Relaxed structures: ZnO

In ZnO, every Zn atom was replaced by Be, Mg or Cd. Each began in the structure of ZnO, and the atoms and the lattice relaxed within its symmetry.

MgO (P63mc), relaxed in LDA (Quantum ESPRESSO):
{"group": "P6_3mc", "cell": {"a": 3.287, "c": 4.863}, "sites": [["Mg", "2b", "1/3", "2/3", 0.987], ["O", "2b", "1/3", "2/3", 0.3933]]}

CdO (P63mc), relaxed in LDA (Quantum ESPRESSO):
{"group": "P6_3mc", "cell": {"a": 3.598, "c": 5.572}, "sites": [["Cd", "2b", "1/3", "2/3", 0.9937], ["O", "2b", "1/3", "2/3", 0.3866]]}

CdO (P63mc), relaxed in WC (SIESTA):
{"group": "P6_3mc", "cell": {"a": 3.651, "c": 5.646}, "sites": [["Cd", "2b", "1/3", "2/3", 0.9936], ["O", "2b", "1/3", "2/3", 0.3867]]}

MgO (P63mc), held on the lattice of ZnO, relaxed in LDA (Quantum ESPRESSO):
{"group": "P6_3mc", "cell": {"a": 3.191, "c": 5.159}, "sites": [["Mg", "2b", "1/3", "2/3", 0.9998], ["O", "2b", "1/3", "2/3", 0.3805]]}
